Computed properties of PdPt2Sn4 (Cm)

This crystal was built from Pd3Sn4 (C2/m) by replacing 66.7% of the Pd by Pt in an ordered pattern.

How was it computed?
r2SCAN: meta-GGA DFT (our DFT code), gave the structure
PBEsol: plane-wave DFT (our DFT code), relaxed for itself
MACE-MPA-0: machine-learned potential, relaxed for itself
SG4: plane-wave DFT (VASP), relaxed for itself

Computing times, on virtual CPUs of a shared Intel Xeon server
Method | k-points | One run
r2SCAN (our DFT code) | 10×10×7 | 4.8 min on 2 CPUs
PBEsol (our DFT code) | 10×10×7 | 3.3 min on 1 CPU
SG4 (VASP) | 10×10×7 | not given
MACE-MPA-0 | n/a | under 1 s on 1 CPU
One run is the wall time to compute the 7-atom cell from scratch, at fixed geometry with those k-points, plus any analysis of its bands, orbitals and charges, which differs between methods.

SG4 is a GGA for solids, built on the semiclassical atom's expansion to fourth order. The density of states is a broadened average over interpolated bands, and can be 20% or more from the value at the Fermi level itself.

Where are the atoms?
The crystal is monoclinic (Cm). Its primitive cell in POSCAR format:
PdPt2Sn4
1.0
6.3472 -2.1146 0.0091
6.3472 2.1146 0.0091
-1.3862 0 5.4037
Pt Pd Sn
2 1 4
Direct
0.9993 0.9993 0.998
0.2237 0.2237 0.3272
0.7768 0.7768 0.68
0.1729 0.1729 0.8156
0.8256 0.8256 0.1824
0.4319 0.4319 0.6769
0.5697 0.5697 0.3197

What does the calculation predict?
Formation energy (eV/atom): r2SCAN gives −0.471, PBEsol gives −0.519, MACE-MPA-0 gives −0.492, SG4 gives −0.563
Volume per atom (Å³): r2SCAN gives 20.73, PBEsol gives 20.37, MACE-MPA-0 gives 21.27, SG4 gives 20.26
Bulk modulus (GPa): PBEsol gives 120, MACE-MPA-0 gives 95
Density of states within 0.4 eV of E_F (states/eV per atom): r2SCAN gives 0.33, PBEsol gives 0.35, SG4 gives 0.34
Shear modulus (GPa): PBEsol gives 40, MACE-MPA-0 gives 28
Debye temperature from elasticity (K): PBEsol gives 230, MACE-MPA-0 gives 196

It has no band gap in r2SCAN.

What is known of its stability?
At 0 K, r2SCAN finds no imaginary vibration at the zone centre. Its r2SCAN energy of mixing from Pd3Sn4 and Pt3Sn4 in the C2/m structure is −13 meV/atom.